Relaxed structures: Ge2SiN4

A uniaxial stress strained Ge2SiN4 along [100]. Positive strain is tensile. Indices refer to the conventional cell of the ordered crystal (P21/m). On the hexagonal axes of the simpler crystal in which Si and Ge aren't told apart, [100] is of the type <11-20>. The atoms and the rest of the lattice relaxed, so that the only stress is the imposed one.

Ge2SiN4 (P21/m), -2% uniaxial strain along [100], relaxed in PBEsol (GPAW):
{"group": "P2_1/m", "cell": {"a": 7.755, "b": 3.044, "c": 7.959, "beta": 118.77}, "sites": [["Ge", "2e", 0.1623, 0.75, 0.7624], ["Ge", "2e", 0.4025, 0.25, 0.1736], ["N", "2e", 0.0119, 0.25, 0.6926], ["N", "2e", 0.3066, 0.25, 0.3474], ["N", "2e", 0.3231, 0.75, 0.026], ["N", "2e", 0.331, 0.75, 0.6615], ["Si", "2e", 0.2432, 0.75, 0.416]]}

Ge2SiN4 (P21/m), -1% uniaxial strain along [100], relaxed in PBEsol (GPAW):
{"group": "P2_1/m", "cell": {"a": 7.834, "b": 3.04, "c": 7.951, "beta": 119.14}, "sites": [["Ge", "2e", 0.1638, 0.75, 0.7614], ["Ge", "2e", 0.4041, 0.25, 0.1744], ["N", "2e", 0.0133, 0.25, 0.6926], ["N", "2e", 0.3036, 0.25, 0.3438], ["N", "2e", 0.326, 0.75, 0.026], ["N", "2e", 0.3304, 0.75, 0.6597], ["Si", "2e", 0.2401, 0.75, 0.4127]]}

Ge2SiN4 (P21/m), +1% uniaxial strain along [100], relaxed in PBEsol (GPAW):
{"group": "P2_1/m", "cell": {"a": 7.936, "b": 3.031, "c": 7.979, "beta": 119.71}, "sites": [["Ge", "2e", 0.2307, 0.75, 0.407], ["Ge", "2e", 0.407, 0.25, 0.1665], ["N", "2e", 0.0393, 0.25, 0.702], ["N", "2e", 0.3049, 0.25, 0.3311], ["N", "2e", 0.3231, 0.75, 0.0159], ["N", "2e", 0.3274, 0.75, 0.671], ["Si", "2e", 0.1721, 0.75, 0.7657]]}

Ge2SiN4 (P21/m), +2% uniaxial strain along [100], relaxed in PBEsol (GPAW):
{"group": "P2_1/m", "cell": {"a": 7.928, "b": 3.027, "c": 7.972, "beta": 118.98}, "sites": [["Ge", "2e", 0.231, 0.75, 0.4084], ["Ge", "2e", 0.409, 0.25, 0.1677], ["N", "2e", 0.0387, 0.25, 0.7046], ["N", "2e", 0.3071, 0.25, 0.3335], ["N", "2e", 0.324, 0.75, 0.0171], ["N", "2e", 0.3266, 0.75, 0.6718], ["Si", "2e", 0.1719, 0.75, 0.7685]]}

Ge2SiN4 (P21/m), +2% uniaxial strain along [100], other dimensions held, relaxed in PBEsol (GPAW):
{"group": "P2_1/m", "cell": {"a": 7.982, "b": 3.035, "c": 8.027, "beta": 119.45}, "sites": [["Ge", "2e", 0.2296, 0.75, 0.4076], ["Ge", "2e", 0.4076, 0.25, 0.168], ["N", "2e", 0.04, 0.25, 0.7035], ["N", "2e", 0.3048, 0.25, 0.3321], ["N", "2e", 0.3239, 0.75, 0.0171], ["N", "2e", 0.3273, 0.75, 0.6714], ["Si", "2e", 0.1734, 0.75, 0.7678]]}
